Relaxed structures: Ti2ZrMoC4

Films of Ti2ZrMoC4 with (11-20) faces were cut to different thicknesses. Each has the bulk's composition, and bare surfaces. The in-plane lattice was held at the bulk's, and all atoms relaxed.

Ti2ZrMoC4 (R3m), relaxed in r2SCAN+D3(BJ):
{"group": "R3m", "cell": {"a": 3.119, "c": 30.595}, "sites": [["C", "3a", 0, 0, 0.0017], ["C", "3a", 0, 0, 0.2544], ["C", "3a", 0, 0, 0.4959], ["C", "3a", 0, 0, 0.7487], ["Mo", "3a", 0, 0, 0.6279], ["Ti", "3a", 0, 0, 0.122], ["Ti", "3a", 0, 0, 0.375], ["Zr", "3a", 0, 0, 0.8745]]}

The (11-20) surface of Ti2ZrMoC4 (R3m), 4.7 Å film, relaxed in r2SCAN:
24
Lattice="10.3953 -0.0011 0 -0.9422 5.3397 0 0 0 16.1058" pbc="T T F"
C 5.373 0.121 6.474
C 2.213 1.21 6.48
C 9.895 2.769 6.454
Zr 3.269 3.316 6.483
C 7.141 4.079 6.544
Ti 6.206 2.039 6.647
Ti 8.977 0.637 6.652
Mo 0.386 4.558 6.736
Zr 3.829 0.64 8.053
C 7.614 1.371 8.053
Mo 0.967 1.891 8.053
C 4.758 2.735 8.053
Ti 8.449 3.362 8.053
C 1.838 3.908 8.053
Ti 5.716 4.716 8.053
C 9.412 5.31 8.053
Mo 0.386 4.558 9.37
Ti 8.977 0.637 9.454
Ti 6.206 2.039 9.459
C 5.373 0.121 9.632
C 2.213 1.21 9.626
Zr 3.269 3.316 9.623
C 7.141 4.079 9.562
C 9.895 2.769 9.652

The (11-20) surface of Ti2ZrMoC4 (R3m), 4.7 Å film, relaxed in PBEsol:
24
Lattice="10.3193 0 0 -0.9348 5.2976 0 0 0 16.1058" pbc="T T F"
C 5.322 0.096 6.487
C 2.196 1.172 6.464
C 9.828 2.723 6.491
Zr 3.256 3.304 6.491
C 7.077 4.033 6.551
Ti 8.919 0.644 6.659
Ti 6.165 2.031 6.652
Mo 0.398 4.558 6.74
Zr 3.794 0.645 8.053
C 7.554 1.355 8.053
Mo 0.917 1.916 8.053
C 4.729 2.714 8.053
Ti 8.392 3.331 8.053
C 1.83 3.892 8.053
Ti 5.679 4.675 8.053
C 9.34 5.271 8.053
Ti 8.919 0.644 9.447
Mo 0.398 4.558 9.365
Ti 6.165 2.031 9.454
C 5.322 0.096 9.619
C 2.196 1.172 9.642
C 9.828 2.723 9.615
Zr 3.256 3.304 9.615
C 7.077 4.033 9.555

The (11-20) surface of Ti2ZrMoC4 (R3m), 4.7 Å film, relaxed in r2SCAN+D3(BJ):
24
Lattice="10.3573 -0.001 0 -0.9387 5.3199 0 0 0 16.1058" pbc="T T F"
C 5.35 0.113 6.47
C 2.204 1.196 6.47
C 9.857 2.751 6.455
Zr 3.261 3.308 6.479
C 7.109 4.059 6.539
Ti 6.186 2.037 6.645
Ti 8.948 0.64 6.65
Mo 0.388 4.55 6.736
Zr 3.816 0.64 8.053
C 7.586 1.366 8.053
Mo 0.953 1.894 8.053
C 4.742 2.726 8.053
Ti 8.419 3.348 8.053
C 1.834 3.898 8.053
Ti 5.697 4.697 8.053
C 9.375 5.29 8.053
Mo 0.388 4.55 9.37
Ti 8.948 0.64 9.456
Ti 6.186 2.037 9.461
C 5.35 0.113 9.636
C 2.204 1.196 9.636
Zr 3.261 3.308 9.627
C 7.109 4.059 9.567
C 9.857 2.751 9.651

The (11-20) surface of Ti2ZrMoC4 (R3m), 6.2 Å film, relaxed in r2SCAN:
32
Lattice="10.3953 -0.0011 0 -0.9422 5.3397 0 0 0 17.6587" pbc="T T F"
C 2.148 1.126 6.441
Zr 3.36 3.422 6.42
C 5.308 0.084 6.487
C -0.456 2.759 6.543
C 7.13 4.018 6.608
Ti 8.971 0.61 6.708
Ti 6.225 2.031 6.693
Mo 0.398 4.624 6.841
Mo 0.91 1.972 7.826
C 4.777 2.735 7.914
Ti 5.714 4.701 7.917
Zr 3.799 0.68 7.976
C 7.591 1.341 7.984
Ti 8.473 3.342 7.984
C 1.861 3.938 7.967
C 9.415 5.325 8.069
C 9.886 2.655 9.59
C 5.248 0.065 9.745
Ti 8.945 0.672 9.674
C 2.332 1.268 9.691
Ti 6.185 2.031 9.742
Zr 3.328 3.35 9.683
C 7.12 4.011 9.675
Mo 0.439 4.642 9.832
Mo 0.869 1.954 10.818
Ti 8.5 3.28 10.95
Ti 5.754 4.701 10.966
C 0.015 0.089 11.116
C 7.601 1.348 11.05
Zr 3.831 0.753 11.239
C 4.837 2.754 11.172
C 1.677 3.796 11.217

The (11-20) surface of Ti2ZrMoC4 (R3m), 6.2 Å film, relaxed in PBEsol:
32
Lattice="10.3193 0 0 -0.9348 5.2976 0 0 0 17.6587" pbc="T T F"
Zr 3.313 3.382 6.447
C 5.277 0.084 6.497
C 2.134 1.119 6.452
C -0.445 2.738 6.551
C 7.079 3.987 6.617
Ti 8.914 0.609 6.718
Ti 6.181 2.021 6.702
Mo 0.395 4.587 6.841
Mo 0.902 1.951 7.904
C 4.748 2.715 7.939
Ti 5.669 4.669 7.942
Zr 3.772 0.676 7.986
C 7.536 1.334 8.004
Ti 8.414 3.317 8.008
C 1.846 3.912 8
C 9.339 5.28 8.092
C 9.806 2.631 9.567
C 5.216 0.066 9.72
Ti 8.881 0.668 9.65
C 2.313 1.263 9.659
Ti 6.137 2.02 9.717
Zr 3.305 3.325 9.673
C 7.069 3.983 9.655
Mo 0.435 4.6 9.755
Mo 0.862 1.938 10.817
Ti 8.447 3.258 10.94
C 7.547 1.338 11.042
Ti 5.714 4.67 10.957
C 0.022 0.089 11.108
Zr 3.781 0.733 11.212
C 4.81 2.732 11.162
C 1.667 3.768 11.206

The (11-20) surface of Ti2ZrMoC4 (R3m), 6.2 Å film, relaxed in r2SCAN+D3(BJ):
32
Lattice="10.3573 -0.001 0 -0.9387 5.3199 0 0 0 17.6587" pbc="T T F"
C 2.143 1.125 6.439
Zr 3.344 3.405 6.417
C 5.291 0.086 6.484
C -0.458 2.746 6.539
C 7.104 4.003 6.606
Ti 8.941 0.61 6.706
Ti 6.204 2.025 6.69
Mo 0.396 4.606 6.836
Mo 0.907 1.964 7.839
C 4.761 2.726 7.916
Ti 5.693 4.684 7.921
Zr 3.786 0.677 7.978
C 7.563 1.337 7.987
Ti 8.442 3.33 7.991
C 1.854 3.924 7.97
C 9.379 5.304 8.071
C 9.848 2.644 9.588
C 5.23 0.066 9.742
Ti 8.911 0.67 9.668
C 2.324 1.264 9.689
Ti 6.163 2.024 9.737
Zr 3.317 3.337 9.68
C 7.094 3.997 9.671
Mo 0.438 4.624 9.82
Mo 0.865 1.946 10.822
Ti 8.471 3.27 10.953
Ti 5.734 4.685 10.968
C 0.012 0.086 11.119
C 7.573 1.343 11.053
Zr 3.813 0.746 11.241
C 4.822 2.746 11.175
C 1.673 3.785 11.22

The (11-20) surface of Ti2ZrMoC4 (R3m), 7.8 Å film, relaxed in r2SCAN:
40
Lattice="10.3953 -0.0011 0 -0.9422 5.3397 0 0 0 19.2116" pbc="T T F"
C 5.318 0.088 6.434
C 2.105 1.177 6.435
Zr 3.412 3.434 6.384
C 9.906 2.743 6.507
C 7.139 4.048 6.577
Ti 8.966 0.625 6.718
Ti 6.251 2.046 6.674
Mo 0.355 4.495 6.781
Mo 1.012 1.886 7.841
C 4.799 2.732 7.932
C 1.843 3.924 7.923
Zr 3.832 0.667 7.954
C 7.592 1.37 8.037
Ti 5.728 4.706 8.033
Ti 8.432 3.371 8.084
C 9.405 5.311 8.06
C 5.279 0.062 9.606
Ti 8.992 0.744 9.606
C 2.276 1.297 9.606
Ti 6.18 2.033 9.606
C 9.88 2.701 9.606
Zr 3.29 3.327 9.606
C 7.082 4.032 9.606
Mo 0.35 4.657 9.606
Ti 8.432 3.371 11.128
C 7.592 1.37 11.175
Ti 5.728 4.706 11.178
C 9.405 5.311 11.152
Zr 3.832 0.667 11.257
C 4.799 2.732 11.28
C 1.843 3.924 11.288
Mo 1.012 1.886 11.371
Mo 0.355 4.495 12.431
Ti 8.966 0.625 12.494
Ti 6.251 2.046 12.538
C 7.139 4.048 12.635
C 9.906 2.743 12.705
C 5.318 0.088 12.777
C 2.105 1.177 12.777
Zr 3.412 3.434 12.828

The (11-20) surface of Ti2ZrMoC4 (R3m), 7.8 Å film, relaxed in PBEsol:
40
Lattice="10.3193 0 0 -0.9348 5.2976 0 0 0 19.2116" pbc="T T F"
Zr 3.32 3.359 6.439
C 5.305 0.078 6.46
C 2.115 1.167 6.459
C -0.483 2.733 6.534
C 7.099 4.009 6.596
Ti 8.904 0.632 6.734
Ti 6.207 2.025 6.685
Mo 0.363 4.537 6.81
Mo 0.94 1.92 7.923
C 4.764 2.705 7.944
Zr 3.798 0.659 7.965
C 1.824 3.912 7.973
Ti 5.681 4.666 8.034
C 7.537 1.353 8.056
Ti 8.379 3.338 8.091
C 9.339 5.27 8.088
C 5.257 0.052 9.606
Ti 8.915 0.71 9.606
C 2.263 1.28 9.606
Ti 6.14 2.016 9.606
C 9.829 2.641 9.606
Zr 3.284 3.299 9.606
C 7.039 3.99 9.606
Mo 0.402 4.59 9.606
Ti 8.379 3.338 11.121
C 9.339 5.27 11.124
Zr 3.798 0.659 11.247
C 7.537 1.353 11.156
C 1.824 3.912 11.239
Ti 5.681 4.666 11.178
Mo 0.94 1.92 11.288
C 4.764 2.705 11.268
Mo 0.363 4.537 12.402
Ti 8.904 0.632 12.478
Ti 6.207 2.025 12.526
C 7.099 4.009 12.616
C -0.483 2.733 12.678
C 5.305 0.078 12.751
C 2.115 1.167 12.753
Zr 3.32 3.359 12.773

The (11-20) surface of Ti2ZrMoC4 (R3m), 7.8 Å film, relaxed in r2SCAN+D3(BJ):
40
Lattice="10.3573 -0.001 0 -0.9387 5.3199 0 0 0 19.2116" pbc="T T F"
C 5.302 0.089 6.433
C 2.099 1.176 6.436
Zr 3.391 3.413 6.387
C 9.865 2.733 6.505
C 7.114 4.032 6.576
Ti 8.935 0.625 6.718
Ti 6.23 2.039 6.674
Mo 0.354 4.487 6.782
Mo 1.002 1.884 7.855
C 4.783 2.722 7.934
C 1.836 3.912 7.929
Zr 3.818 0.664 7.957
C 7.565 1.363 8.041
Ti 5.707 4.689 8.036
Ti 8.404 3.356 8.087
C 9.37 5.29 8.064
C 5.262 0.061 9.606
Ti 8.957 0.735 9.606
C 2.269 1.291 9.606
Ti 6.158 2.026 9.606
C 9.847 2.684 9.606
Zr 3.281 3.315 9.606
C 7.058 4.016 9.606
Mo 0.356 4.635 9.606
Ti 8.404 3.356 11.124
C 9.37 5.29 11.147
C 7.565 1.363 11.17
Ti 5.707 4.689 11.176
Zr 3.818 0.664 11.255
C 4.783 2.722 11.277
C 1.836 3.912 11.282
Mo 1.002 1.884 11.357
Mo 0.354 4.487 12.429
Ti 8.935 0.625 12.494
Ti 6.23 2.039 12.538
C 7.114 4.032 12.636
C 9.865 2.733 12.707
C 5.302 0.089 12.779
C 2.099 1.176 12.775
Zr 3.391 3.413 12.824
